Relaxed structures: CCl2F3I

In CCl2F3I, every C atom was replaced by Si, Ge or Pb. Each began in the structure of CCl2F3I, and the atoms and the lattice relaxed within its symmetry.

CCl2F3I (Cmce), relaxed in r2SCAN+rVV10 (our DFT code):
{"group": "Cmce", "cell": {"a": 6.772, "b": 8.001, "c": 21.052}, "sites": [["C", "8f", 0, 0.2024, 0.9344], ["Cl", "8f", 0, 0.0572, 0.306], ["Cl", "8f", 0, 0.1527, 0.1287], ["F", "8f", 0, 0.1351, 0.4424], ["F", "16g", 0.1594, 0.1359, 0.9598], ["I", "8f", 0, 0.1374, 0.8305]]}

CCl2F3I (Cmce), relaxed in HSE06+D3 (VASP):
{"group": "Cmce", "cell": {"a": 7.184, "b": 7.903, "c": 21.873}, "sites": [["C", "8f", 0, 0.2077, 0.9303], ["Cl", "8f", 0, 0.0707, 0.3019], ["Cl", "8f", 0, 0.1568, 0.1249], ["F", "8f", 0, 0.1263, 0.4347], ["F", "16g", 0.1505, 0.1447, 0.9565], ["I", "8f", 0, 0.128, 0.8327]]}

SiCl2F3I (Cmce), relaxed in rVV10 (our DFT code):
{"group": "Cmce", "cell": {"a": 6.617, "b": 8.109, "c": 23.44}, "sites": [["Cl", "8f", 0, 0.0764, 0.2965], ["Cl", "8f", 0, 0.1636, 0.1263], ["F", "8f", 0, 0.0991, 0.4349], ["F", "16g", 0.1946, 0.1321, 0.96], ["I", "8f", 0, 0.1221, 0.8276], ["Si", "8f", 0, 0.207, 0.931]]}

SiCl2F3I (Cmce), relaxed in r2SCAN+rVV10 (our DFT code):
{"group": "Cmce", "cell": {"a": 6.433, "b": 8.265, "c": 23.201}, "sites": [["Cl", "8f", 0, 0.1, 0.296], ["Cl", "8f", 0, 0.1579, 0.1207], ["F", "8f", 0, 0.1104, 0.4347], ["F", "16g", 0.1977, 0.1304, 0.9615], ["I", "8f", 0, 0.1137, 0.8299], ["Si", "8f", 0, 0.2017, 0.9323]]}

SiCl2F3I (Cmce), relaxed in HSE06+D3 (VASP) (doubtful: it relaxed to a cell whose proportions differ from the given one's by over 8%):
{"group": "Cmce", "cell": {"a": 6.951, "b": 8.061, "c": 23.992}, "sites": [["Cl", "8f", 0, 0.0897, 0.2969], ["Cl", "8f", 0, 0.1549, 0.1238], ["F", "8f", 0, 0.1002, 0.4312], ["F", "16g", 0.1838, 0.1353, 0.9574], ["I", "8f", 0, 0.12, 0.8296], ["Si", "8f", 0, 0.2066, 0.9287]]}

SiCl2F3I (Cmce), relaxed in LDA (SIESTA) (doubtful: it relaxed to a cell whose proportions differ from the given one's by over 8%):
{"group": "Cmce", "cell": {"a": 5.781, "b": 8.287, "c": 22.469}, "sites": [["Cl", "8f", 0, 0.1162, 0.2921], ["Cl", "8f", 0, 0.1663, 0.1147], ["F", "8f", 0, 0.1111, 0.434], ["F", "16g", 0.2206, 0.1262, 0.9651], ["I", "8f", 0, 0.0977, 0.8294], ["Si", "8f", 0, 0.1989, 0.9332]]}

GeCl2F3I (Cmce), relaxed in rVV10 (our DFT code):
{"group": "Cmce", "cell": {"a": 6.466, "b": 8.228, "c": 24.136}, "sites": [["Cl", "8f", 0, 0.1272, 0.2887], ["Cl", "8f", 0, 0.1929, 0.1263], ["F", "8f", 0, 0.0928, 0.4231], ["F", "16g", 0.2136, 0.1278, 0.9615], ["Ge", "8f", 0, 0.1972, 0.9253], ["I", "8f", 0, 0.0778, 0.825]]}

GeCl2F3I (Cmce), relaxed in r2SCAN+rVV10 (our DFT code):
{"group": "Cmce", "cell": {"a": 6.278, "b": 8.433, "c": 23.612}, "sites": [["Cl", "8f", 0, 0.1338, 0.2909], ["Cl", "8f", 0, 0.1717, 0.1211], ["F", "8f", 0, 0.1017, 0.4278], ["F", "16g", 0.2161, 0.1278, 0.963], ["Ge", "8f", 0, 0.198, 0.9282], ["I", "8f", 0, 0.0872, 0.8276]]}

GeCl2F3I (Cmce), relaxed in HSE06+D3 (VASP) (doubtful: it relaxed to a cell whose proportions differ from the given one's by over 8%):
{"group": "Cmce", "cell": {"a": 6.954, "b": 8.143, "c": 24.462}, "sites": [["Cl", "8f", 0, 0.1163, 0.292], ["Cl", "8f", 0, 0.1702, 0.1265], ["F", "8f", 0, 0.0898, 0.4246], ["F", "16g", 0.1963, 0.1322, 0.9575], ["Ge", "8f", 0, 0.2027, 0.9241], ["I", "8f", 0, 0.0962, 0.8263]]}

GeCl2F3I (Cmce), relaxed in LDA (SIESTA) (doubtful: it relaxed to a cell whose proportions differ from the given one's by over 8%):
{"group": "Cmce", "cell": {"a": 5.847, "b": 8.35, "c": 22.856}, "sites": [["Cl", "8f", 0, 0.1441, 0.2883], ["Cl", "8f", 0, 0.1915, 0.1207], ["F", "8f", 0, 0.0987, 0.4248], ["F", "16g", 0.2329, 0.1248, 0.9661], ["Ge", "8f", 0, 0.1962, 0.9282], ["I", "8f", 0, 0.0685, 0.8253]]}
